Relaxed structures: RbMnSb

In RbMnSb, every Rb atom was replaced by K or Cs. Each began in the structure of RbMnSb, and the atoms and the lattice relaxed within its symmetry.

RbMnSb (P4/nmm), spin-polarized, relaxed in PBEsol (VASP):
{"group": "P4/nmm", "origin": 2, "cell": {"a": 4.565, "c": 8.561}, "sites": [["Mn", "2a", 0.25, 0.75, 0], ["Rb", "2c", 0.25, 0.25, 0.3471], ["Sb", "2c", 0.25, 0.25, 0.8268]]}

RbMnSb (P4/nmm), spin-polarized, relaxed in SCAN (VASP):
{"group": "P4/nmm", "origin": 2, "cell": {"a": 4.693, "c": 8.572}, "sites": [["Mn", "2a", 0.25, 0.75, 0], ["Rb", "2c", 0.25, 0.25, 0.3476], ["Sb", "2c", 0.25, 0.25, 0.8233]]}

KMnSb (P4/nmm), spin-polarized, relaxed in PBEsol (VASP):
{"group": "P4/nmm", "origin": 2, "cell": {"a": 4.5, "c": 8.185}, "sites": [["K", "2c", 0.25, 0.25, 0.3468], ["Mn", "2a", 0.25, 0.75, 0], ["Sb", "2c", 0.25, 0.25, 0.815]]}

KMnSb (P4/nmm), spin-polarized, relaxed in SCAN (VASP):
{"group": "P4/nmm", "origin": 2, "cell": {"a": 4.627, "c": 8.162}, "sites": [["K", "2c", 0.25, 0.25, 0.3464], ["Mn", "2a", 0.25, 0.75, 0], ["Sb", "2c", 0.25, 0.25, 0.8108]]}

CsMnSb (P4/nmm), spin-polarized, relaxed in PBEsol (VASP):
{"group": "P4/nmm", "origin": 2, "cell": {"a": 4.585, "c": 9.091}, "sites": [["Cs", "2c", 0.25, 0.25, 0.3495], ["Mn", "2a", 0.25, 0.75, 0], ["Sb", "2c", 0.25, 0.25, 0.8389]]}

CsMnSb (P4/nmm), spin-polarized, relaxed in SCAN (VASP):
{"group": "P4/nmm", "origin": 2, "cell": {"a": 4.733, "c": 9.077}, "sites": [["Cs", "2c", 0.25, 0.25, 0.3514], ["Mn", "2a", 0.25, 0.75, 0], ["Sb", "2c", 0.25, 0.25, 0.836]]}

CsMnSb (P4/nmm), held on the lattice of RbMnSb, spin-polarized, relaxed in PBEsol (VASP):
{"group": "P4/nmm", "origin": 2, "cell": {"a": 4.566, "c": 8.56}, "sites": [["Cs", "2c", 0.25, 0.25, 0.3613], ["Mn", "2a", 0.25, 0.75, 0], ["Sb", "2c", 0.25, 0.25, 0.8316]]}

CsMnSb (P4/nmm), held on the lattice of RbMnSb, spin-polarized, relaxed in SCAN (VASP):
{"group": "P4/nmm", "origin": 2, "cell": {"a": 4.691, "c": 8.573}, "sites": [["Cs", "2c", 0.25, 0.25, 0.3615], ["Mn", "2a", 0.25, 0.75, 0], ["Sb", "2c", 0.25, 0.25, 0.8291]]}
